Crystal record: GeSi10C3 (R3m)

The starting structure is that of Si (Fd-3m), with 3/14 of the Si replaced by C and 1/14 of the Si replaced by Ge in one ordered arrangement.

How was it computed?
VASP relaxed the cell in rev-vdW-DF2, with PBE PAW potentials (C, Si, Ge_d), a 520 eV cutoff, Gaussian smearing of 0.1 eV.

Computing times, on virtual CPUs of a shared Intel Xeon server
Method | k-points | One run
rev-vdW-DF2 (VASP) | 9×9×9 | 2.6 min on 6 CPUs
r2SCAN+rVV10 (VASP) | 9×9×9 | 7.8 min on 4 CPUs
OFR2 (VASP) | 9×9×9 | 4.5 min on 4 CPUs
One run is the wall time to compute the 14-atom cell from scratch, at fixed geometry with those k-points, plus any analysis of its bands, orbitals and charges, which differs between methods.

A machine-learned potential finds that this structure, once disturbed, distorts and gains at least 292 meV per atom. The formation energy's elemental references include diamond-cubic C. The density of states is a broadened average over interpolated bands, and can be 20% or more from the value at the Fermi level itself.

Where are the atoms?
The crystal is trigonal (R3m). Its primitive cell in extended XYZ format, in Å:
14
Lattice="-3.6437 0 0 1.8219 -3.1556 0 1.8219 1.0519 20.6628" pbc="T T T"
C 0 0 15.771
C 0 -2.104 16.23
C -1.822 -1.052 1.254
Si 0 -2.104 18.103
Si 1.822 -1.052 19.002
Si 1.822 -1.052 12.998
Si 0 0 13.902
Si 0 -2.104 9.758
Si 1.822 -1.052 10.656
Si 0 -2.104 7.42
Si -1.822 -1.052 3.166
Si 0 0 4.075
Si 0 -2.104 0.684
Ge 0 0 6.455

What does the calculation predict?
Property | rev-vdW-DF2
Formation energy (eV/atom) | 0.590
Volume per atom (Å³) | 16.97
Density of states within 0.4 eV of E_F (states/eV per atom) | 0.14

It has no band gap in rev-vdW-DF2, and the states at the Fermi level are mainly Si p and C p.

What is known of its stability?
In rev-vdW-DF2 it is unstable against its elements.